Relaxed structures: CaGa2

Films of CaGa2 with (11-20) faces were cut to different thicknesses. Each has the bulk's composition, and bare surfaces. The in-plane lattice was held at the bulk's, and all atoms relaxed.

CaGa2 (P6/mmm), relaxed in PBE (GPAW):
{"group": "P6/mmm", "cell": {"a": 4.34, "c": 4.312}, "sites": [["Ca", "1a", 0, 0, 0], ["Ga", "2d", "1/3", "2/3", 0.5]]}

The (11-20) surface of CaGa2 (P6/mmm), 4.3 Å film, relaxed in PBE (GPAW):
6
Lattice="4.3115 0 0 0 7.5169 0 0 0 15.1558" pbc="T T F"
Ga 2.156 1.269 6.469
Ga 2.156 6.248 6.469
Ca 0 3.758 6.654
Ca 0 0 8.502
Ga 2.156 2.49 8.687
Ga 2.156 5.027 8.687

The (11-20) surface of CaGa2 (P6/mmm), 6.5 Å film, relaxed in PBE (GPAW):
9
Lattice="4.3115 0 0 0 7.5169 0 0 0 17.3116" pbc="T T F"
Ga 2.156 1.265 6.351
Ga 2.156 6.252 6.351
Ca 0 3.758 6.561
Ca 0 0 8.656
Ga 2.156 2.44 8.656
Ga 2.156 5.077 8.656
Ca 0 3.758 10.75
Ga 2.156 1.265 10.961
Ga 2.156 6.252 10.961

The (11-20) surface of CaGa2 (P6/mmm), 8.6 Å film, relaxed in PBE (GPAW):
12
Lattice="4.3115 0 0 0 7.5169 0 0 0 19.4674" pbc="T T F"
Ga 2.156 1.266 6.305
Ga 2.156 6.251 6.305
Ca 0 3.758 6.469
Ga 2.156 2.471 8.588
Ga 2.156 5.046 8.588
Ca 0 0 8.684
Ca 0 3.758 10.784
Ga 2.156 1.287 10.879
Ga 2.156 6.23 10.879
Ca 0 0 12.998
Ga 2.156 2.493 13.162
Ga 2.156 5.024 13.162

The (11-20) surface of CaGa2 (P6/mmm), 10.8 Å film, relaxed in PBE (GPAW):
15
Lattice="4.3115 0 0 0 7.5169 0 0 0 21.6232" pbc="T T F"
Ga 2.156 1.27 6.274
Ga 2.156 6.247 6.274
Ca 0 3.758 6.426
Ca 0 0 8.612
Ga 2.156 2.472 8.576
Ga 2.156 5.045 8.576
Ga 2.156 1.266 10.812
Ca 0 3.758 10.812
Ga 2.156 6.251 10.812
Ca 0 0 13.012
Ga 2.156 2.472 13.048
Ga 2.156 5.045 13.048
Ca 0 3.758 15.197
Ga 2.156 1.27 15.349
Ga 2.156 6.247 15.349
